Relaxed structures: Li3BrI2

Films of Li3BrI2 were cut with (010) or (100) faces. Each has the bulk's composition, and bare surfaces. Indices refer to the conventional cell of the ordered crystal (Imm2). The in-plane lattice was held at the bulk's, and all atoms relaxed.

Li3BrI2 (Imm2), relaxed in r2SCAN+rVV10:
{"group": "Imm2", "cell": {"a": 4.379, "b": 13.142, "c": 6.123}, "sites": [["Br", "2b", 0, 0.5, 0.7187], ["I", "4d", 0, 0.1642, 0.7234], ["Li", "2a", 0, 0, 0.0032], ["Li", "4d", 0, 0.3435, 0.9557]]}

The (010) surface of Li3BrI2 (Imm2), 13.1 Å film, relaxed in HSE06:
12
Lattice="6.1911 0 0 0 4.4074 0 0 0 23.8587" pbc="T T F"
I 4.803 2.204 6.323
Li 6.139 0 6.984
Li 3.17 2.204 8.514
Br 1.799 0 8.649
I 4.891 2.204 10.745
Li 0.37 0 10.751
I 1.796 0 13.114
Li 3.466 2.204 13.108
Br 4.895 2.204 15.21
Li 0.075 0 15.345
Li 3.043 2.204 16.875
I 1.707 0 17.536

The (010) surface of Li3BrI2 (Imm2), 13.1 Å film, relaxed in PBEsol:
12
Lattice="6.1196 0 0 0 4.3642 0 0 0 23.8587" pbc="T T F"
I 4.721 2.182 6.355
Li 6.054 0 7.051
Li 3.134 2.182 8.546
Br 1.795 0 8.691
I 4.843 2.182 10.744
Li 0.38 0 10.771
I 1.784 0 13.115
Li 3.44 2.182 13.088
Br 4.854 2.182 15.168
Li 0.075 0 15.313
Li 2.994 2.182 16.807
I 1.662 0 17.504

The (010) surface of Li3BrI2 (Imm2), 13.1 Å film, relaxed in r2SCAN:
12
Lattice="6.1846 0 0 0 4.413 0 0 0 23.8587" pbc="T T F"
I 4.788 2.206 6.308
Li 6.138 0 6.967
Li 3.165 2.206 8.513
Br 1.801 0 8.649
Li 0.372 0 10.75
I 4.886 2.206 10.741
I 1.794 0 13.118
Li 3.464 2.206 13.109
Br 4.893 2.206 15.21
Li 0.072 0 15.346
Li 3.046 2.206 16.892
I 1.696 0 17.55

The (010) surface of Li3BrI2 (Imm2), 13.1 Å film, relaxed in r2SCAN+rVV10:
12
Lattice="6.1235 0 0 0 4.3787 0 0 0 23.8587" pbc="T T F"
I 4.726 2.189 6.325
Li 6.088 0 6.978
Li 3.134 2.189 8.533
Br 1.787 0 8.671
I 4.835 2.189 10.746
Li 0.37 0 10.758
I 1.773 0 13.113
Li 3.432 2.189 13.101
Br 4.849 2.189 15.188
Li 0.073 0 15.326
Li 3.026 2.189 16.881
I 1.665 0 17.534

The (100) surface of Li3BrI2 (Imm2), 10.9 Å film, relaxed in HSE06:
30
Lattice="13.2357 0 0 0 6.1911 0 0 0 21.7283" pbc="T T F"
I 4.445 4.806 6.3
I 8.791 4.806 6.3
Br 0 4.798 6.596
Li 2.113 3.636 6.837
Li 11.122 3.636 6.837
Li 6.618 3.395 6.952
Li 4.539 0.145 8.564
Li 8.696 0.145 8.564
I 2.202 1.634 8.654
Br 6.618 1.626 8.706
I 11.034 1.634 8.654
Li 0 6.136 8.692
Li 6.618 2.991 10.864
Li 2.089 3.28 10.864
Li 11.147 3.28 10.864
Br 0 4.742 10.864
I 4.451 4.743 10.864
I 8.785 4.743 10.864
Br 6.618 1.626 13.023
Li 0 6.136 13.036
I 2.202 1.634 13.074
I 11.034 1.634 13.074
Li 4.539 0.145 13.164
Li 8.696 0.145 13.164
Li 6.618 3.395 14.776
Li 2.113 3.636 14.891
Li 11.122 3.636 14.891
Br 0 4.798 15.133
I 4.445 4.806 15.428
I 8.791 4.806 15.428

The (100) surface of Li3BrI2 (Imm2), 10.9 Å film, relaxed in PBEsol:
30
Lattice="13.1019 0 0 0 6.1196 0 0 0 21.7283" pbc="T T F"
I 4.403 4.776 6.318
I 8.699 4.776 6.318
Br 0 4.772 6.606
Li 2.094 3.595 6.871
Li 11.008 3.595 6.871
Li 6.551 3.355 6.985
Li 4.496 0.13 8.588
Li 8.606 0.13 8.588
I 2.183 1.606 8.681
Br 6.551 1.596 8.73
I 10.919 1.606 8.681
Li 0 6.057 8.714
Li 6.551 2.943 10.864
Li 2.067 3.241 10.864
Li 11.035 3.241 10.864
Br 0 4.688 10.864
I 4.409 4.68 10.864
I 8.693 4.68 10.864
I 2.183 1.606 13.047
Br 6.551 1.596 12.998
I 10.919 1.606 13.047
Li 0 6.057 13.014
Li 4.496 0.13 13.14
Li 8.606 0.13 13.14
Li 6.551 3.355 14.743
Li 2.094 3.595 14.858
Li 11.008 3.595 14.858
Br 0 4.772 15.122
I 4.403 4.776 15.41
I 8.699 4.776 15.41

The (100) surface of Li3BrI2 (Imm2), 10.9 Å film, relaxed in r2SCAN:
30
Lattice="13.2443 0 0 0 6.1846 0 0 0 21.7283" pbc="T T F"
I 4.447 4.812 6.282
I 8.798 4.812 6.282
Br 0 4.802 6.588
Li 2.113 3.625 6.816
Li 11.131 3.625 6.816
Li 6.622 3.382 6.927
Li 4.544 0.142 8.562
Li 8.7 0.142 8.562
I 2.203 1.631 8.654
Br 6.622 1.623 8.704
I 11.041 1.631 8.654
Li 0 6.127 8.695
Li 6.622 2.982 10.864
Li 2.09 3.282 10.864
Li 11.154 3.282 10.864
Br 0 4.74 10.864
I 4.457 4.738 10.864
I 8.787 4.738 10.864
Br 6.622 1.623 13.024
Li 0 6.127 13.034
I 2.203 1.631 13.074
I 11.041 1.631 13.074
Li 4.544 0.142 13.166
Li 8.7 0.142 13.166
Li 6.622 3.382 14.801
Li 2.113 3.625 14.912
Li 11.131 3.625 14.912
Br 0 4.802 15.14
I 4.447 4.812 15.446
I 8.798 4.812 15.446

The (100) surface of Li3BrI2 (Imm2), 10.9 Å film, relaxed in r2SCAN+rVV10:
30
Lattice="13.1409 0 0 0 6.1235 0 0 0 21.7283" pbc="T T F"
I 4.413 4.779 6.29
I 8.728 4.779 6.29
Br 0 4.77 6.587
Li 2.095 3.576 6.812
Li 11.045 3.576 6.812
Li 6.57 3.332 6.922
Li 4.509 0.136 8.575
Li 8.631 0.136 8.575
I 2.186 1.617 8.671
Br 6.57 1.608 8.716
I 10.954 1.617 8.671
Li 0 6.061 8.702
Li 6.57 2.949 10.864
Li 2.073 3.256 10.864
Li 11.068 3.256 10.864
Br 0 4.701 10.864
I 4.424 4.693 10.864
I 8.717 4.693 10.864
Br 6.57 1.608 13.012
Li 0 6.061 13.027
I 2.186 1.617 13.058
I 10.954 1.617 13.058
Li 4.509 0.136 13.154
Li 8.631 0.136 13.154
Li 6.57 3.332 14.806
Li 2.095 3.576 14.917
Li 11.045 3.576 14.917
Br 0 4.77 15.141
I 4.413 4.779 15.438
I 8.728 4.779 15.438
